Relaxed structures from a DFT study of Cr on Ti's site in PbTiO3 (P4mm)

They can include metastable forms and reference structures, such as a clean host or a free molecule. Learned potentials proposed many of the starting structures, and made any amorphous part.

A periodic cell (CrO36Pb12Ti11, charge +2), relaxed in r2SCAN:
60
Lattice="7.6846 -3.8423 4.4826 3.8423 7.6846 -4.4826 -3.8423 7.6846 4.4826" pbc="T T T"
Pb 3.834 7.674 -4.42
O 3.872 5.802 -2.8
Ti 5.762 5.747 -2.33
O 1.932 1.919 -0.612
O 1.961 5.75 -0.58
O 5.758 5.762 -0.578
O 1.94 9.607 -0.588
Pb 3.847 3.843 0.07
Pb 7.683 3.842 0.116
Pb -0.01 3.857 0.054
Pb -0.006 7.687 0.087
Pb 3.81 7.654 0.125
Pb 7.716 7.652 0.127
Pb -0.002 11.519 0.093
Pb 3.808 11.558 0.124
O 5.724 0.019 1.679
O 1.918 0.142 1.684
O 0.139 1.921 1.68
O 3.698 1.92 1.682
O 7.684 1.934 1.726
O 1.917 3.705 1.672
O 5.72 3.828 1.688
O 9.646 3.863 1.689
O 0.014 5.721 1.668
O 3.817 5.727 1.683
O 7.688 5.752 1.716
O 1.924 7.67 1.714
O 5.743 7.685 1.702
O 0.017 9.599 1.676
O 3.844 9.603 1.705
O 1.925 11.544 1.718
Cr 1.922 1.921 2.08
Ti 5.796 1.922 2.135
Ti 9.632 1.921 2.139
Ti 1.907 5.778 2.138
Ti 5.741 5.763 2.147
Ti 9.589 5.757 2.146
Ti 1.923 9.605 2.16
Ti 5.761 9.605 2.195
O 1.928 1.929 3.688
O 5.781 -1.912 3.9
O 5.768 1.901 3.888
O -1.902 5.781 3.891
O 1.896 5.768 3.89
O 5.741 5.752 3.904
O 1.89 9.608 3.921
O 5.784 9.63 3.952
Pb 0.014 7.674 4.544
Pb 3.874 3.875 4.6
Pb 3.843 7.68 4.593
O 5.762 3.83 6.149
O 5.788 -0.024 6.15
O 3.83 1.9 6.171
O 1.907 3.836 6.176
O -0.021 5.794 6.163
O 3.834 5.767 6.155
O 5.779 7.699 6.169
Ti 5.763 1.921 6.612
Ti 1.92 5.762 6.62
Ti 5.777 5.769 6.607

A periodic cell (CrO36Pb12Ti11, atomic moments summing to 1.8 μB), relaxed in r2SCAN:
60
Lattice="7.6846 -3.8423 4.4826 3.8423 7.6846 -4.4826 -3.8423 7.6846 4.4826" pbc="T T T"
Pb 3.875 7.667 -4.371
O 3.845 5.739 -2.79
Ti 5.767 5.772 -2.318
O 1.925 1.915 -0.582
O 1.929 5.768 -0.599
O 5.777 5.763 -0.556
O 1.963 9.613 -0.627
Pb 7.676 3.846 0.114
Pb 0.026 3.859 0.101
Pb 3.812 3.861 0.111
Pb 0.009 7.691 0.104
Pb 3.846 7.691 0.104
Pb 7.669 7.686 0.091
Pb 0.014 11.521 0.117
Pb 3.85 11.522 0.108
O 0.077 1.92 1.649
O 1.921 -0.022 1.724
O 5.738 -0.001 1.69
O 3.767 1.924 1.655
O 7.668 1.923 1.697
O 5.742 3.845 1.68
O 9.623 3.843 1.674
O 1.917 3.863 1.718
O -0.005 5.782 1.673
O 3.843 5.783 1.689
O 7.697 5.76 1.689
O 1.922 7.694 1.679
O 5.769 7.694 1.688
O 0 9.6 1.683
O 3.858 9.601 1.691
O 1.925 11.516 1.687
Cr 1.922 1.923 2.06
Ti 5.74 1.923 2.118
Ti 9.606 1.92 2.122
Ti 5.763 5.768 2.135
Ti 9.63 5.765 2.1
Ti 1.919 5.756 2.153
Ti 1.926 9.604 2.153
Ti 5.767 9.604 2.18
O 1.925 1.923 3.769
O 5.778 -1.919 3.909
O 5.731 1.93 3.873
O -1.916 5.76 3.88
O 1.922 5.769 3.915
O 5.76 5.761 3.894
O 1.919 9.603 3.913
O 5.772 9.599 3.936
Pb 3.823 3.845 4.576
Pb -0.025 7.667 4.595
Pb 3.827 7.678 4.599
O 5.777 0.001 6.141
O 3.832 1.911 6.157
O 1.925 3.829 6.179
O 5.748 3.844 6.157
O 0.003 5.739 6.18
O 3.836 5.762 6.166
O 5.752 7.677 6.173
Ti 5.76 1.919 6.601
Ti 1.92 5.759 6.631
Ti 5.762 5.758 6.619

A periodic cell (CrO36Pb12Ti11, charge -2, atomic moments summing to 1.8 μB), relaxed in r2SCAN:
60
Lattice="7.6846 -3.8423 4.4826 3.8423 7.6846 -4.4826 -3.8423 7.6846 4.4826" pbc="T T T"
Pb 3.84 7.677 -4.335
O 3.836 5.743 -2.785
Ti 5.78 5.755 -2.357
O 1.905 5.768 -0.569
O 5.784 5.766 -0.585
O 1.917 9.623 -0.592
O 1.915 1.908 -0.484
Pb 3.905 7.762 0.031
Pb 7.601 7.769 0.024
Pb 3.912 11.446 0.034
Pb -0.015 3.853 0.141
Pb 3.838 3.861 0.124
Pb 7.686 3.854 0.112
Pb -0.015 7.698 0.129
Pb 0.003 11.507 0.134
O 1.923 -0.037 1.683
O 5.771 -0.011 1.694
O -0.036 1.923 1.685
O 3.88 1.918 1.671
O 7.686 1.91 1.679
O 5.773 3.849 1.677
O 9.588 3.838 1.693
O 1.928 3.884 1.67
O -0.004 5.779 1.687
O 3.857 5.78 1.663
O 7.678 5.768 1.656
O 1.923 7.7 1.66
O 5.766 7.7 1.655
O -0.013 9.6 1.722
O 3.85 9.603 1.666
O 1.921 11.513 1.679
Cr 1.925 1.926 1.955
Ti 5.756 1.923 2.129
Ti 1.94 5.777 2.116
Ti 5.775 5.777 2.12
Ti 9.598 5.783 2.116
Ti 1.923 9.604 2.143
Ti 9.596 1.913 2.151
Ti 5.764 9.604 2.153
O 1.946 1.942 3.848
O 5.762 -1.947 3.913
O 5.752 1.939 3.901
O -1.938 5.755 3.909
O 1.956 5.763 3.89
O 5.784 5.79 3.883
O 1.95 9.592 3.909
O 5.766 9.585 3.917
Pb 3.752 3.756 4.514
Pb 0.001 7.659 4.617
Pb 3.851 7.651 4.615
O 5.749 0.018 6.163
O 3.833 1.926 6.153
O 1.921 3.832 6.157
O 5.76 3.85 6.201
O 0.015 5.744 6.162
O 3.847 5.754 6.203
O 5.755 7.668 6.208
Ti 5.755 1.927 6.627
Ti 1.926 5.751 6.634
Ti 5.745 5.745 6.686

A periodic cell (CrO36Pb12Ti11, charge -1, atomic moments summing to 2.7 μB), relaxed in r2SCAN:
60
Lattice="7.6846 -3.8423 4.4826 3.8423 7.6846 -4.4826 -3.8423 7.6846 4.4826" pbc="T T T"
Pb 3.839 7.677 -4.338
O 3.831 5.736 -2.786
Ti 5.778 5.759 -2.353
O 1.906 5.765 -0.579
O 5.78 5.767 -0.589
O 1.922 9.621 -0.595
O 1.915 1.908 -0.506
Pb 3.911 7.768 0.024
Pb 7.594 7.776 0.017
Pb 3.916 11.445 0.029
Pb -0.014 3.852 0.135
Pb 3.84 3.862 0.123
Pb 7.682 3.857 0.11
Pb -0.007 7.695 0.121
Pb 0.006 11.51 0.127
O 1.922 -0.042 1.688
O 5.774 -0.016 1.697
O -0.041 1.922 1.687
O 3.882 1.916 1.683
O 7.685 1.906 1.678
O 9.583 3.833 1.693
O 1.925 3.886 1.681
O 5.776 3.85 1.683
O -0.004 5.785 1.688
O 3.861 5.783 1.672
O 7.679 5.769 1.663
O 1.922 7.703 1.666
O 5.769 7.703 1.663
O -0.015 9.599 1.718
O 3.851 9.605 1.675
O 1.919 11.51 1.679
Cr 1.922 1.923 1.975
Ti 5.751 1.923 2.136
Ti 9.596 1.914 2.149
Ti 1.943 5.771 2.124
Ti 5.775 5.776 2.128
Ti 9.601 5.783 2.12
Ti 1.922 9.605 2.145
Ti 5.765 9.607 2.153
O 5.768 -1.946 3.907
O 1.939 1.927 3.858
O 5.754 1.937 3.901
O -1.933 5.757 3.901
O 1.95 5.765 3.89
O 5.782 5.787 3.884
O 1.941 9.595 3.903
O 5.768 9.589 3.908
Pb 3.76 3.764 4.514
Pb 0.003 7.66 4.611
Pb 3.851 7.656 4.605
O 5.749 0.022 6.169
O 3.835 1.929 6.158
O 1.923 3.832 6.162
O 5.757 3.853 6.194
O 0.015 5.738 6.168
O 3.847 5.751 6.197
O 5.752 7.663 6.2
Ti 5.761 1.923 6.627
Ti 1.923 5.754 6.636
Ti 5.745 5.745 6.677

A periodic cell (CrO36Pb12Ti11, charge +1, atomic moments summing to 0.9 μB), relaxed in r2SCAN:
60
Lattice="7.6846 -3.8423 4.4826 3.8423 7.6846 -4.4826 -3.8423 7.6846 4.4826" pbc="T T T"
Pb 3.853 7.693 -4.396
O 3.858 5.781 -2.801
Ti 5.761 5.78 -2.334
O 1.932 1.92 -0.619
O 1.948 5.764 -0.588
O 5.773 5.788 -0.583
O 1.949 9.607 -0.591
Pb 0.012 3.837 0.076
Pb 3.834 3.828 0.085
Pb 7.679 3.843 0.114
Pb 3.806 7.642 0.129
Pb 7.721 7.649 0.128
Pb 0.001 7.679 0.087
Pb 0.001 11.528 0.1
Pb 3.806 11.564 0.127
O 5.741 0.007 1.681
O 1.921 0.094 1.68
O 0.093 1.919 1.674
O 3.747 1.922 1.677
O 7.672 1.926 1.71
O 1.917 3.75 1.675
O 5.741 3.84 1.682
O 9.623 3.852 1.684
O 0.006 5.741 1.668
O 3.829 5.744 1.681
O 7.697 5.761 1.704
O 1.921 7.669 1.705
O 5.752 7.689 1.694
O 0.015 9.6 1.669
O 3.846 9.601 1.697
O 1.925 11.546 1.706
Cr 1.922 1.922 2.128
Ti 5.763 1.923 2.139
Ti 9.616 1.924 2.131
Ti 1.909 5.75 2.142
Ti 5.755 5.763 2.143
Ti 9.621 5.756 2.141
Ti 1.927 9.607 2.153
Ti 5.761 9.604 2.192
O 1.925 1.921 3.732
O 5.771 -1.911 3.899
O 5.746 1.919 3.89
O 1.914 5.741 3.892
O -1.905 5.764 3.89
O 5.745 5.751 3.901
O 1.908 9.607 3.911
O 5.764 9.61 3.947
Pb 3.873 3.873 4.598
Pb -0.005 7.698 4.565
Pb 3.831 7.685 4.586
O 5.762 3.835 6.148
O 5.778 -0.012 6.154
O 3.831 1.909 6.175
O 1.911 3.832 6.176
O -0.011 5.776 6.161
O 3.836 5.76 6.154
O 5.766 7.693 6.161
Ti 5.763 1.917 6.611
Ti 1.918 5.763 6.62
Ti 5.776 5.77 6.595

A periodic cell (CrO69Pb23Ti22, charge +2), relaxed in r2SCAN:
115
Lattice="-11.5269 3.8423 0 0 -11.5269 4.4826 -3.8423 7.6846 8.9651" pbc="T T T"
Pb -11.539 3.832 0.049
O -3.835 -1.89 1.689
O -9.611 0.011 1.708
O -5.783 0.02 1.686
O -1.889 0.026 1.662
O -3.846 1.943 1.698
O -11.511 1.97 1.662
O -7.713 1.966 1.663
O -9.609 3.985 1.669
Ti -9.607 -1.937 2.137
Ti -5.768 -1.916 2.126
Ti -1.915 -1.91 2.127
Ti -9.612 1.898 2.124
Ti -5.787 1.932 2.128
Ti -1.95 1.923 2.119
O -9.604 5.765 3.667
O -9.606 -5.769 3.852
O -5.795 -5.771 3.901
O -1.904 -5.779 3.89
O -9.608 -1.968 3.9
O -5.778 -1.935 3.887
O -1.906 -1.912 3.885
O -9.61 1.92 3.875
O -5.795 1.937 3.883
O -1.923 1.92 3.868
Pb -7.676 -7.696 4.526
Pb -11.537 -3.838 4.529
Pb -7.672 -3.835 4.528
Pb -3.841 -7.686 4.559
Pb -3.831 -3.839 4.568
Pb -11.529 0 4.574
Pb -7.679 -0.003 4.575
Pb -3.853 -0.003 4.585
Pb -11.56 3.808 4.605
Pb -7.652 3.812 4.607
Pb -3.844 3.842 4.587
O -5.803 -7.669 6.134
O -1.883 -7.705 6.135
O -11.388 -5.76 6.149
O -7.828 -5.765 6.144
O -9.604 -3.984 6.145
O -5.794 -3.87 6.134
O -11.5 -1.965 6.141
O -7.703 -1.968 6.136
O -3.84 -5.783 6.172
O -1.904 -3.86 6.155
O -3.848 -1.948 6.156
O -9.602 -0.009 6.181
O -5.78 -0.012 6.162
O -11.524 1.92 6.15
O -7.686 1.922 6.151
O -3.844 1.915 6.163
O -13.449 3.835 6.151
O -5.772 3.841 6.159
O -9.604 3.857 6.16
O -11.515 5.761 6.155
O -7.7 5.766 6.157
O -13.446 7.686 6.158
Cr -9.605 -5.764 6.539
Ti -5.733 -5.768 6.592
Ti -1.899 -5.777 6.601
Ti -9.601 -1.898 6.601
Ti -5.771 -1.933 6.599
Ti -1.923 -1.931 6.611
Ti -9.603 1.936 6.618
Ti -5.76 1.915 6.62
Ti -13.443 5.762 6.614
Ti -5.771 5.769 6.61
Ti -9.607 5.769 6.662
O -5.768 -5.771 8.343
O -13.423 -1.949 8.355
O -9.601 -1.93 8.352
O -5.784 -1.948 8.354
O -13.448 1.912 8.366
O -9.598 1.931 8.371
O -5.762 1.926 8.378
O -13.446 5.77 8.37
O -9.603 5.78 8.419
O -5.756 5.789 8.371
O -13.45 9.646 8.379
Pb -11.564 -3.808 9.088
Pb -7.651 -3.803 9.081
Pb -3.835 -3.844 9.05
Pb -11.521 0.008 9.054
Pb -7.68 0.012 9.068
Pb -3.845 0.001 9.05
Pb -11.527 3.844 9.059
Pb -7.682 3.844 9.076
Pb -3.847 3.837 9.057
Pb -11.533 7.68 9.059
Pb -7.697 7.687 9.063
O -3.847 -5.763 10.645
O -9.607 -3.854 10.637
O -5.768 -3.841 10.629
O -11.528 -1.926 10.636
O -7.681 -1.929 10.644
O -3.849 -1.927 10.623
O -13.446 -0.009 10.62
O -9.601 -0.003 10.647
O -5.762 -0.001 10.645
O -11.519 1.922 10.63
O -3.839 1.924 10.641
O -13.451 3.843 10.629
O -11.534 5.77 10.649
O -7.682 1.929 10.658
O -9.602 3.847 10.654
O -5.746 3.857 10.651
Ti -13.454 -1.911 11.096
Ti -9.605 -1.925 11.092
Ti -5.753 -1.917 11.097
Ti -13.449 1.916 11.07
Ti -9.61 1.922 11.101
Ti -5.759 1.923 11.094
O -9.62 -1.908 12.853
O -5.731 -1.92 12.863

A periodic cell (CrO69Pb23Ti22, atomic moments summing to 1.8 μB), relaxed in r2SCAN:
115
Lattice="-11.5269 3.8423 0 0 -11.5269 4.4826 -3.8423 7.6846 8.9651" pbc="T T T"
Pb -11.5 3.833 0.103
O -3.84 -1.919 1.677
O -9.608 -0.003 1.675
O -5.756 0 1.677
O -1.904 0.003 1.669
O -11.531 1.907 1.678
O -7.682 1.907 1.683
O -3.83 1.927 1.68
O -9.608 3.824 1.709
Ti -9.607 -1.916 2.132
Ti -5.763 -1.921 2.13
Ti -1.919 -1.923 2.129
Ti -9.607 1.931 2.147
Ti -5.762 1.919 2.128
Ti -1.903 1.923 2.104
O -9.605 5.763 3.777
O -9.61 -5.767 3.894
O -5.774 -5.766 3.905
O -1.929 -5.762 3.896
O -9.608 -1.919 3.891
O -5.761 -1.918 3.888
O -1.922 -1.918 3.886
O -9.607 1.917 3.908
O -5.762 1.925 3.884
O -1.898 1.922 3.856
Pb -7.715 -7.697 4.589
Pb -3.845 -7.686 4.579
Pb -11.5 -3.829 4.589
Pb -7.716 -3.83 4.592
Pb -3.85 -3.839 4.58
Pb -11.525 0.001 4.586
Pb -7.69 0.002 4.587
Pb -3.843 0.004 4.574
Pb -11.516 3.843 4.566
Pb -7.699 3.842 4.569
Pb -3.846 3.843 4.57
O -11.456 -5.762 6.134
O -7.757 -5.764 6.134
O -3.837 1.927 6.149
O -13.447 3.846 6.146
O -5.766 3.845 6.145
O -11.516 5.764 6.142
O -7.698 5.764 6.143
O -13.445 7.682 6.141
O -5.781 -7.684 6.15
O -1.906 -7.685 6.15
O -3.857 -5.768 6.161
O -9.606 -3.823 6.196
O -5.781 -3.844 6.155
O -1.93 -3.839 6.157
O -11.532 -1.905 6.167
O -7.683 -1.904 6.166
O -3.845 -1.919 6.154
O -9.607 0.006 6.163
O -5.757 0.007 6.156
O -11.529 1.926 6.155
O -7.684 1.927 6.158
O -9.606 3.849 6.154
Cr -9.607 -5.763 6.559
Ti -5.783 -5.764 6.588
Ti -1.924 -5.759 6.606
Ti -9.607 -1.927 6.632
Ti -5.765 -1.913 6.607
Ti -1.922 -1.917 6.607
Ti -9.606 1.92 6.611
Ti -5.761 1.927 6.611
Ti -13.441 5.764 6.603
Ti -9.606 5.763 6.638
Ti -5.771 5.766 6.603
O -5.788 -5.766 8.34
O -13.449 -1.923 8.363
O -9.605 -1.915 8.394
O -5.765 -1.92 8.366
O -13.451 1.924 8.365
O -9.609 1.923 8.37
O -5.763 1.923 8.369
O -13.443 5.761 8.361
O -9.604 5.761 8.39
O -5.774 5.758 8.359
O -13.452 9.599 8.357
Pb -11.514 -3.842 9.046
Pb -7.697 -3.838 9.05
Pb -3.847 -3.837 9.057
Pb -11.527 0.007 9.064
Pb -7.687 0.004 9.071
Pb -3.846 0.001 9.067
Pb -11.53 3.838 9.071
Pb -7.685 3.835 9.071
Pb -3.843 3.84 9.066
Pb -11.533 7.687 9.069
Pb -7.679 7.686 9.066
O -3.848 -5.764 10.626
O -9.607 -3.851 10.636
O -5.767 -3.843 10.632
O -11.529 -1.924 10.632
O -7.685 -1.924 10.645
O -3.844 -1.923 10.64
O -13.453 -0.001 10.64
O -9.609 -0.001 10.65
O -5.766 -0.002 10.647
O -11.532 1.921 10.646
O -3.845 1.92 10.645
O -13.451 3.842 10.648
O -5.768 3.839 10.644
O -11.528 5.765 10.644
O -7.691 1.918 10.655
O -9.607 3.839 10.65
Ti -13.45 -1.925 11.08
Ti -9.607 -1.924 11.093
Ti -5.762 -1.924 11.104
Ti -13.452 1.92 11.1
Ti -9.614 1.919 11.113
Ti -5.767 1.92 11.104
O -9.605 -1.93 12.851
O -5.757 -1.925 12.863

A periodic cell (CrO69Pb23Ti22, charge -1, atomic moments summing to 2.7 μB), relaxed in r2SCAN:
115
Lattice="-11.5269 3.8423 0 0 -11.5269 4.4826 -3.8423 7.6846 8.9651" pbc="T T T"
Pb -11.529 3.839 0.119
O -3.844 -1.937 1.664
O -9.604 -0.009 1.665
O -5.758 -0.009 1.668
O -1.935 -0.01 1.672
O -11.531 1.9 1.67
O -7.675 1.901 1.676
O -3.843 1.909 1.661
O -9.606 3.803 1.68
Ti -9.605 -1.918 2.132
Ti -5.762 -1.925 2.123
Ti -1.922 -1.926 2.122
Ti -9.603 1.928 2.126
Ti -5.754 1.915 2.13
Ti -1.913 1.922 2.126
O -5.752 -5.768 3.888
O -1.927 -5.764 3.881
O -9.607 -1.908 3.889
O -5.761 -1.921 3.88
O -1.928 -1.932 3.877
O -9.605 1.932 3.887
O -5.749 1.909 3.885
O -1.908 1.92 3.888
O -9.601 5.763 3.869
O -9.61 -5.769 3.958
Pb -11.45 3.921 4.502
Pb -7.764 3.928 4.5
Pb -7.682 -7.691 4.609
Pb -3.843 -7.685 4.584
Pb -11.533 -3.839 4.611
Pb -7.684 -3.834 4.612
Pb -3.842 -3.834 4.579
Pb -11.527 0.022 4.577
Pb -7.68 0.022 4.582
Pb -3.828 0.008 4.571
Pb -3.84 3.85 4.573
O -3.841 -5.752 6.146
O -1.924 -3.828 6.146
O -3.834 -1.904 6.146
O -9.608 0.008 6.143
O -5.754 0.011 6.145
O -11.52 1.93 6.144
O -3.84 1.929 6.142
O -9.604 3.85 6.143
O -13.441 3.855 6.138
O -5.76 3.854 6.141
O -11.52 5.767 6.14
O -7.689 5.769 6.143
O -13.442 7.682 6.145
O -5.748 -7.692 6.163
O -1.936 -7.675 6.163
O -11.565 -5.767 6.161
O -7.648 -5.763 6.168
O -9.607 -3.802 6.165
O -5.749 -3.828 6.162
O -11.535 -1.901 6.157
O -7.673 -1.9 6.163
O -7.689 1.928 6.151
Cr -9.607 -5.763 6.466
Ti -5.772 -5.758 6.609
Ti -1.927 -5.746 6.61
Ti -9.604 -1.922 6.605
Ti -5.751 -1.906 6.612
Ti -1.904 -1.898 6.593
Ti -9.606 1.923 6.599
Ti -5.773 1.942 6.588
Ti -13.447 5.766 6.593
Ti -9.606 5.765 6.609
Ti -5.76 5.767 6.592
O -5.765 1.931 8.349
O -5.771 -5.756 8.373
O -13.457 -1.893 8.367
O -9.609 -1.923 8.369
O -5.74 -1.898 8.369
O -13.437 1.94 8.353
O -9.617 1.926 8.359
O -13.445 5.755 8.354
O -9.612 5.756 8.364
O -5.767 5.755 8.351
O -13.438 9.582 8.355
Pb -11.453 -3.913 8.985
Pb -7.766 -3.917 8.981
Pb -3.846 -3.831 9.069
Pb -11.537 -0.003 9.067
Pb -7.685 -0.011 9.054
Pb -3.838 -0.005 9.068
Pb -11.538 3.833 9.068
Pb -7.685 3.834 9.053
Pb -3.84 3.837 9.056
Pb -11.532 7.682 9.059
Pb -7.682 7.683 9.056
O -3.835 -5.758 10.628
O -9.608 -3.845 10.626
O -5.764 -3.842 10.628
O -11.524 -1.917 10.626
O -7.692 -1.918 10.627
O -9.61 0.004 10.632
O -5.765 -0.002 10.631
O -7.688 1.918 10.633
O -3.842 1.917 10.638
O -9.611 3.834 10.636
O -5.768 3.834 10.627
O -11.529 5.758 10.639
O -3.835 -1.918 10.664
O -13.447 0.013 10.662
O -11.54 1.922 10.667
O -13.448 3.833 10.666
Ti -13.434 -1.933 11.078
Ti -9.608 -1.922 11.079
Ti -5.781 -1.934 11.08
Ti -13.452 1.921 11.147
Ti -9.609 1.918 11.096
Ti -5.767 1.919 11.09
O -9.607 -1.933 12.838
O -5.787 -1.934 12.839

A periodic cell (CrO69Pb23Ti22, charge +1, atomic moments summing to 0.9 μB), relaxed in r2SCAN:
115
Lattice="-11.5269 3.8423 0 0 -11.5269 4.4826 -3.8423 7.6846 8.9651" pbc="T T T"
Pb -11.519 3.855 0.088
O -3.836 -1.905 1.69
O -9.607 0.017 1.701
O -5.77 0.012 1.689
O -1.902 0.017 1.676
O -11.515 1.947 1.675
O -7.697 1.946 1.679
O -3.834 1.934 1.698
O -9.607 3.934 1.677
Ti -9.605 -1.919 2.139
Ti -5.762 -1.917 2.135
Ti -1.913 -1.91 2.131
Ti -9.607 1.931 2.13
Ti -5.77 1.93 2.133
Ti -1.914 1.924 2.127
O -9.603 5.763 3.719
O -9.606 -5.767 3.858
O -5.782 -5.77 3.901
O -1.92 -5.766 3.897
O -9.606 -1.943 3.9
O -5.765 -1.92 3.895
O -1.908 -1.912 3.891
O -9.608 1.928 3.881
O -5.779 1.933 3.892
O -1.911 1.924 3.878
Pb -7.695 -7.675 4.567
Pb -3.843 -7.686 4.582
Pb -11.514 -3.853 4.567
Pb -7.693 -3.86 4.565
Pb -3.844 -3.847 4.581
Pb -11.525 -0.013 4.581
Pb -7.688 -0.014 4.581
Pb -3.851 -0.002 4.58
Pb -11.562 3.804 4.599
Pb -7.652 3.805 4.601
Pb -3.843 3.842 4.582
O -7.694 -1.945 6.15
O -11.513 5.763 6.149
O -7.698 5.764 6.147
O -5.784 -7.676 6.152
O -1.901 -7.696 6.151
O -11.435 -5.763 6.16
O -7.778 -5.767 6.154
O -3.851 -5.775 6.177
O -9.604 -3.936 6.156
O -5.781 -3.862 6.152
O -1.912 -3.855 6.162
O -11.513 -1.943 6.155
O -3.845 -1.933 6.161
O -9.604 -0.014 6.175
O -5.769 -0.009 6.163
O -11.527 1.923 6.154
O -7.681 1.923 6.155
O -3.837 1.918 6.164
O -13.441 3.835 6.157
O -5.771 3.838 6.157
O -9.605 3.852 6.153
O -13.443 7.688 6.158
Cr -9.604 -5.764 6.596
Ti -5.768 -5.769 6.606
Ti -1.913 -5.775 6.608
Ti -9.602 -1.931 6.607
Ti -5.769 -1.934 6.604
Ti -1.926 -1.933 6.619
Ti -9.603 1.922 6.613
Ti -5.756 1.912 6.623
Ti -13.439 5.761 6.613
Ti -5.772 5.767 6.613
Ti -9.604 5.765 6.656
O -5.775 -5.772 8.356
O -13.433 -1.942 8.367
O -9.602 -1.937 8.357
O -5.779 -1.94 8.364
O -13.449 1.91 8.375
O -9.601 1.926 8.368
O -5.76 1.918 8.379
O -13.44 5.769 8.369
O -9.603 5.771 8.407
O -5.77 5.77 8.369
O -13.453 9.631 8.38
Pb -11.559 -3.805 9.081
Pb -7.649 -3.805 9.077
Pb -3.838 -3.847 9.055
Pb -11.518 0.006 9.059
Pb -7.684 0.012 9.068
Pb -3.843 0.004 9.065
Pb -11.525 3.848 9.073
Pb -7.682 3.847 9.079
Pb -3.842 3.848 9.072
Pb -11.532 7.695 9.076
Pb -7.683 7.693 9.077
O -3.849 -5.765 10.645
O -9.604 -3.855 10.631
O -5.772 -3.839 10.635
O -11.531 -1.93 10.64
O -7.68 -1.929 10.642
O -3.847 -1.925 10.632
O -13.449 -0.005 10.629
O -9.603 -0.006 10.646
O -5.764 0.001 10.649
O -11.522 1.917 10.633
O -3.84 1.926 10.647
O -13.448 3.849 10.637
O -7.685 1.924 10.654
O -9.604 3.843 10.656
O -5.754 3.852 10.653
O -11.529 5.773 10.652
Ti -13.456 -1.911 11.103
Ti -9.605 -1.927 11.095
Ti -5.754 -1.915 11.103
Ti -13.448 1.923 11.073
Ti -9.608 1.919 11.105
Ti -5.76 1.925 11.103
O -9.604 -1.927 12.852
O -5.741 -1.918 12.864

A periodic cell (CrO36Pb12Ti11, charge +2), relaxed in HSE06:
60
Lattice="7.6846 -3.8423 4.4826 3.8423 7.6846 -4.4826 -3.8423 7.6846 4.4826" pbc="T T T"
Pb 3.835 7.677 -4.389
O 3.876 5.804 -2.804
Ti 5.76 5.741 -2.324
O 1.935 1.921 -0.658
O 1.963 5.748 -0.611
O 5.754 5.753 -0.611
O 1.936 9.605 -0.62
Pb 3.85 3.844 0.099
Pb 7.684 3.839 0.147
Pb -0.007 3.851 0.088
Pb -0.006 7.689 0.123
Pb -0.004 11.524 0.128
Pb 3.806 7.65 0.169
Pb 7.717 7.646 0.172
Pb 3.806 11.562 0.166
O 5.726 0.024 1.673
O 1.917 0.158 1.679
O 0.157 1.92 1.674
O 3.679 1.921 1.679
O 7.688 1.937 1.727
O 1.916 3.687 1.668
O 5.72 3.82 1.683
O 9.648 3.866 1.68
O 0.015 5.719 1.664
O 3.809 5.727 1.679
O 7.687 5.75 1.717
O 1.923 7.668 1.713
O 5.742 7.682 1.707
O 0.019 9.601 1.667
O 3.845 9.604 1.706
O 1.927 11.544 1.715
Cr 1.923 1.92 2.072
Ti 5.808 1.92 2.147
Ti 9.637 1.927 2.148
Ti 1.902 5.784 2.147
Ti 5.737 5.758 2.153
Ti 9.585 5.752 2.154
Ti 1.923 9.606 2.166
Ti 5.76 9.606 2.204
O 1.926 1.925 3.641
O 5.782 -1.909 3.864
O 5.776 1.896 3.86
O 5.738 5.748 3.872
O -1.9 5.782 3.856
O 1.891 5.772 3.859
O 1.888 9.608 3.888
O 5.783 9.632 3.922
Pb 3.874 3.877 4.642
Pb 0.013 7.679 4.577
Pb 3.846 7.688 4.623
O 5.786 -0.031 6.145
O 5.762 3.828 6.143
O 3.832 5.77 6.147
O 3.83 1.899 6.175
O 1.907 3.838 6.179
O -0.026 5.795 6.158
O 5.782 7.706 6.161
Ti 5.764 1.918 6.617
Ti 1.919 5.766 6.623
Ti 5.78 5.775 6.606

A periodic cell (CrO36Pb12Ti11, charge +1, net moment 1 μB), relaxed in HSE06:
60
Lattice="7.6846 -3.8423 4.4826 3.8423 7.6846 -4.4826 -3.8423 7.6846 4.4826" pbc="T T T"
Pb 3.854 7.696 -4.363
O 3.858 5.784 -2.802
Ti 5.758 5.779 -2.328
O 1.933 1.922 -0.657
O 1.946 5.762 -0.619
O 5.77 5.783 -0.617
O 1.946 9.604 -0.622
Pb 0.014 3.833 0.112
Pb 3.835 3.826 0.119
Pb 7.68 3.841 0.149
Pb 0.004 7.677 0.129
Pb 0.002 11.534 0.137
Pb 3.801 7.637 0.171
Pb 7.725 7.642 0.17
Pb 3.801 11.571 0.169
O 5.742 0.01 1.678
O 1.921 0.095 1.668
O 0.094 1.918 1.665
O 3.744 1.922 1.667
O 7.674 1.929 1.71
O 1.918 3.746 1.665
O 5.742 3.837 1.68
O 9.624 3.855 1.682
O 0.007 5.738 1.669
O 3.826 5.744 1.677
O 7.695 5.759 1.705
O 1.923 7.666 1.702
O 5.752 7.687 1.696
O 0.015 9.602 1.666
O 3.847 9.602 1.694
O 1.925 11.545 1.703
Cr 1.922 1.92 2.111
Ti 5.765 1.923 2.145
Ti 9.617 1.928 2.14
Ti 1.908 5.748 2.147
Ti 5.753 5.761 2.15
Ti 9.621 5.754 2.15
Ti 1.928 9.605 2.154
Ti 5.76 9.605 2.199
O 1.924 1.919 3.676
O 5.769 -1.91 3.863
O 5.75 1.918 3.856
O 1.913 5.742 3.857
O 5.747 5.75 3.869
O -1.904 5.766 3.856
O 1.909 9.607 3.873
O 5.764 9.611 3.915
Pb 3.876 3.878 4.641
Pb -0.007 7.703 4.601
Pb 3.832 7.694 4.623
O 5.762 3.834 6.145
O 5.776 -0.016 6.152
O 3.83 1.907 6.174
O 1.91 3.833 6.175
O -0.015 5.778 6.158
O 3.835 5.762 6.15
O 5.769 7.697 6.157
Ti 5.763 1.916 6.618
Ti 1.916 5.765 6.623
Ti 5.778 5.774 6.6
